Crystal record: TiVTa6 (P4/mmm)

This crystal was derived from TiVMo6 (P4/mmm) by replacing Mo by Ta.

How was it computed?
We optimised the atoms and lattice with plane-wave r2SCAN, keeping the symmetry. For comparison we relaxed it with PBEsol.

Computing times, on virtual CPUs of a shared Intel Xeon server
Method | k-points | One run
r2SCAN | 9×9×6 | 1.8 min on 1 CPU
PBEsol | 9×9×6 | 78 s on 1 CPU
r2SCAN+SOC | 9×9×6 | 2.2 min on 2 CPUs
HSE06 | 7×7×5 | 88 s on 6 CPUs
HISS+SOC | 7×7×5 | 10 min on 16 CPUs
One run is the wall time to compute the 8-atom cell from scratch, at fixed geometry with those k-points, plus any analysis of its bands, orbitals and charges, which differs between methods.

The resistivity is only the part that phonons cause in a perfect, ordered crystal, by the Boltzmann equation with harmonic phonons and no thermal expansion. In tests, half of 74 compounds measured 1.1 to 2 times r2SCAN's value, or 1.2 to 2.1 times PBEsol's, in part from their defects. A quarter measured more, carbides often several times as much, and a few about a third less than was computed. Spin-orbit coupling is left out, and can matter with Ta: in tests with Ta, W, Re, Ir and Pt, leaving it out put the resistivity 4 to 36% low. With a mean free path under about 3 nm a real metal's resistivity begins to saturate. That is left out, and may be why PBEsol puts titanium's and vanadium's about 25% high. Vanadium's is 60% high in r2SCAN, which makes its coupling too strong. The mean over directions is the inverse of the mean conductivity, and is near a polycrystal's value.

Where are the atoms?
Tetragonal, P4/mmm (No. 123), with a = 4.599 Å, c = 6.570 Å
Ti 1a (0, 0, 0)
V 1d (1/2, 1/2, 1/2)
Ta 1b (0, 0, 1/2), 1c (1/2, 1/2, 0), 4i (0, 1/2, 0.259)

What does the calculation predict?
Formation energy (eV/atom): r2SCAN gives 0.057, PBEsol gives 0.052
Volume per atom (Å³): r2SCAN gives 17.37, PBEsol gives 16.95
Resistivity from phonons at 300 K (mean over directions), in μΩ cm: r2SCAN gives 34.30, PBEsol gives 28.19
Bulk modulus (GPa): PBEsol gives 191

It has no band gap in r2SCAN. It has none in HSE06 or HISS+SOC either. The machine-learned potential PET-MAD-S 1.6 disagrees on the bulk modulus, giving 138 GPa.

What is known of its stability?
At 0 K, r2SCAN finds no imaginary vibration in a supercell of 144 atoms. In r2SCAN it is unstable against its elements.